Relaxed structures: Pt2Te3

One point defect at a time was put into Pt2Te3: Te-on-Pt antisite (next to 3 Pt and 3 Te); Pt interstitial. The perfect cell has 30 atoms. Its lattice was held, and the atoms relaxed.

Pt2Te3 (C2/m), relaxed in PBE+D3(BJ) (VASP):
{"group": "C2/m", "cell": {"a": 6.96, "b": 4.018, "c": 16.809, "beta": 97.93}, "sites": [["Pt", "4i", 0.0513, 0.5, 0.6536], ["Pt", "4i", 0.152, 0.5, 0.9567], ["Te", "4i", 0.039, 0, 0.1163], ["Te", "4i", 0.1426, 0, 0.4277], ["Te", "4i", 0.2457, 0, 0.7369]]}

A neutral Te-on-Pt antisite (next to 3 Pt and 3 Te) in Pt2Te3 (C2/m), 30-atom cell, relaxed in PBE+D3(BJ) (VASP):
30
Lattice="6.9599 0 0.0036 -3.4799 -6.0274 -0.0018 -1.1514 2.0091 -16.6489" pbc="T T T"
Te -2.313 -4.015 -16.123
Pt 1.17 -2.007 -15.944
Pt 4.646 0 -15.942
Te 2.078 -4.018 -14.534
Te -1.028 -1.793 -14.536
Te 2.451 -0.213 -14.53
Te -0.02 -4.017 -12.233
Te 3.499 -2.032 -12.23
Te 0.018 0.024 -12.233
Pt 1.165 -2.008 -10.863
Pt 4.645 0.001 -10.861
Pt -2.314 -4.019 -10.81
Te 2.312 -4.018 -9.49
Te -1.149 -1.998 -9.492
Te 2.331 -0.011 -9.492
Te 0.004 -4.017 -7.137
Te 3.487 -2.015 -7.133
Te 0.003 0 -7.137
Pt -2.316 -4.019 -5.782
Pt 1.164 -2.011 -5.783
Pt 4.644 -0.002 -5.781
Te 2.324 -4.02 -4.394
Te -1.157 -2.012 -4.396
Te 2.323 -0.002 -4.418
Te 0.009 -4.004 -2.036
Te 3.489 -2.022 -2.031
Te -0.015 0 -2.036
Pt -2.336 -3.991 -0.779
Pt 1.144 -2.036 -0.776
Pt 4.672 0 -0.774

A neutral Pt interstitial in Pt2Te3 (C2/m), 30-atom cell, relaxed in PBE+D3(BJ) (VASP):
31
Lattice="6.9599 0 0.0036 -3.4799 -6.0274 -0.0018 -1.1514 2.0091 -16.6489" pbc="T T T"
Pt -2.308 -4.024 -15.877
Pt 1.159 -2.008 -15.88
Pt 4.652 0.009 -15.878
Te 2.329 -4.008 -14.676
Te -1.162 -2.005 -14.677
Te 2.333 -0.01 -14.676
Te 0.008 -4.019 -12.348
Te 3.486 -2.008 -12.346
Te 0.006 -0.002 -12.348
Pt -2.314 -4.018 -10.98
Pt 1.166 -2.009 -10.978
Pt 4.646 0 -10.976
Te 2.327 -4.017 -9.64
Te -1.157 -2.01 -9.642
Te 2.324 0.001 -9.64
Te 0.012 -4.018 -7.362
Te 3.48 -2.003 -7.363
Te 0 -0.007 -7.363
Pt -2.317 -4.018 -6.077
Pt 1.163 -2.008 -6.01
Pt 4.642 0 -6.008
Te 2.232 -4.019 -4.596
Te -1.112 -1.931 -4.598
Te 2.368 -0.08 -4.595
Pt -2.317 -4.021 -3.34
Te 0.069 -4.017 -1.887
Te 3.449 -1.954 -1.887
Te -0.034 -0.059 -1.887
Pt 1.162 -2.008 -0.662
Pt 4.639 -0.001 -0.661
Pt -2.318 -4.021 -0.615
